InMnGaH6 (P312)

InMnGaH6 was built from InMnGaF6 (P312) by replacing F by H. Relaxed with PBEsol (GPAW) in place of PBEsol (VASP), this cell has proportions that differ by 5%, so its geometry is uncertain.

How was it computed?
The geometry is from PBEsol (VASP, 520 eV cutoff) under symmetry constraints. Values from MS2 (GPAW) follow a separate relaxation.

Computing times, on virtual CPUs of a shared Intel Xeon server
Method | k-points | One run
PBEsol (VASP) | 6×6×5 | not given
TASK (VASP) | 6×6×5 | not given
MS2 (GPAW) | 6×6×5 | 59 s on 8 CPUs
HSE06 (VASP) | 4×4×3 | not given
PBEsol+DMFT (w2dynamics) | 10×10×6 | not given
One run is the wall time to compute the 9-atom cell from scratch, at fixed geometry with those k-points, plus any analysis of its bands, orbitals and charges, which differs between methods. DMFT's k-points and times are for primitive cells, which can have fewer atoms, and one run covers its bands and all the iterations of its loop.

The formation energy's elemental references include antiferromagnetic fcc Mn. The anisotropy is the energy with the spins across an axis, as a mean over such directions, less that with them along it. Here that axis is the crystal's main axis of symmetry. It is the spin-orbit part alone, with no dipolar or shape energy, for a perfectly ordered crystal at 0 K, from the magnetic force theorem on a finer k-mesh than the one listed (in the first method, 17×17×12). In tests on 17 metals, PBEsol gave the measured sign for 16, but came within a factor of two for only 10. The spins were started parallel, and another order may lie lower.

Where are the atoms?
The crystal is trigonal (P312). Its primitive cell in JSON:
{"lattice_angstrom": [[4.3205, 0.0, 0.0], [-2.1603, 3.7417, 0.0], [0.0, 0.0, 5.3545]], "species": ["H", "H", "H", "H", "H", "H", "Mn", "Ga", "In"], "fractional": [[0.2899, 0.0267, 0.7905], [0.9733, 0.2632, 0.7905], [0.7368, 0.7101, 0.7905], [0.9733, 0.7101, 0.2095], [0.7368, 0.0267, 0.2095], [0.2899, 0.2632, 0.2095], [0.0, 0.0, 0.0], [0.6667, 0.3333, 0.0], [0.3333, 0.6667, 0.5]]}

What does the calculation predict?
Method | Formation energy (eV/atom) | Spin moment per atom (μB) | Volume per atom (Å³) | Magnetocrystalline anisotropy (positive for an easy axis), in meV/atom
PBEsol | 0.131 | 0.11 | 9.62 | 0.047
MS2 | 0.164 | 0.11 | 10.37 | n/a

It has no band gap in PBEsol. In GPAW, PBEsol gives a volume per atom of 9.31 Å³. Dynamical mean-field theory (PBEsol+DMFT in w2dynamics; U = 6.8 eV and J = 0.76 eV on Mn d) describes the paramagnet at 600 K. Such results depend on U and J. The paramagnet is a metal whose quasiparticles are damped, so its mass enhancement is rough. It has a mass enhancement of 2.5 and unscreened d moments of up to 1.1 μB.

What is known of its stability?
In PBEsol it is unstable against its elements.